Crystal record: BiCrS3 (P21/m)

The starting structure is a calculated one from the Alexandria database (agm005864410).

r2SCAN+rVV10: meta-GGA DFT (our DFT code), gave the structure
G0W0@r2SCAN: many-body GW (VASP), at the r2SCAN+rVV10 geometry
rVV10: plane-wave DFT (our DFT code), relaxed for itself

Computing times, on virtual CPUs of a shared AMD EPYC server
Method | k-points | One run
r2SCAN+rVV10 (our DFT code) | 4×6×3 | 46 s on 2 CPUs
r2SCAN+rVV10 (VASP) | 4×6×3 | not given
rVV10 (our DFT code) | 4×6×3 | 68 s on 1 CPU
r2SCAN+rVV10 (our DFT code, second run) | 4×6×3 | 46 s on 4 CPUs
HSEsol (our DFT code) | 2×4×2 | 1.7 min on 1 CPU
HSE06 (our DFT code) | 2×4×2 | 1.7 min on 1 CPU
G0W0@r2SCAN (VASP) | 3×5×2 | not given
evGW0@r2SCAN (VASP) | 3×5×2 | not given
PBEsol+DMFT (w2dynamics) | 10×6×4 | not given
One run is the wall time to compute the 10-atom cell from scratch, at fixed geometry with those k-points, plus any analysis of its bands, orbitals and charges, which differs between methods. DMFT's k-points and times are for primitive cells, which can have fewer atoms, and one run covers its bands and all the iterations of its loop.

The G0W0@r2SCAN gap is rough, as its basis and k-mesh aren't fully converged. Spin-orbit coupling is left out of the properties listed below, though the crystal holds Bi. The formation energy's elemental references include the S8 molecule. Bulk BiCrS3 was computed with parallel spins. At its relaxed geometry under rVV10, the lower of two antiparallel starts ends within 15 meV per magnetic atom, so the true order is left open. A review of the runs doubts the band gap from evGW0@r2SCAN (VASP), as the step to a band edge, which was taken from another method's bands, may not hold here.

{"space_group": "P21/m (No. 11)", "abc_angstrom": [6.623, 3.686, 8.975], "angles": [90, 90.84, 90], "sites": [["S", "2e", 0.8744, 0.25, 0.3425], ["S", "2e", 0.557, 0.25, 0.6789], ["S", "2e", 0.6995, 0.75, 0.0132], ["Cr", "2e", 0.5737, 0.25, 0.1708], ["Bi", "2e", 0.08, 0.75, 0.2031]]}

Property | Method and value
Band gap (eV) | r2SCAN+rVV10 gives 0.70, G0W0@r2SCAN gives 1.38, rVV10 gives 0.38
Formation energy (eV/atom) | r2SCAN+rVV10 gives −0.728, rVV10 gives −0.570
Spin moment per atom (μB) | r2SCAN+rVV10 gives 0.60, rVV10 gives 0.60
Volume per atom (Å³) | r2SCAN+rVV10 gives 21.91, rVV10 gives 22.44

In r2SCAN+rVV10 the valence edge is mainly S p. The self-consistent evGW0@r2SCAN in the program VASP gives a band gap of 1.41 eV. Dynamical mean-field theory (PBEsol+DMFT in w2dynamics; U = 4.5 eV and J = 0.7 eV on Cr d; a static U of 3 eV on S p) describes the paramagnet at 600 K. Such results depend on U and J, and a gap is typically 0.6 eV off. The paramagnet is an insulator, whose states are 35% Cr d just below the gap and 52% just above. It has a gap of about 0.7 eV and unscreened d moments of up to 3.1 μB.

At 0 K, rVV10 finds no imaginary vibration at the zone centre.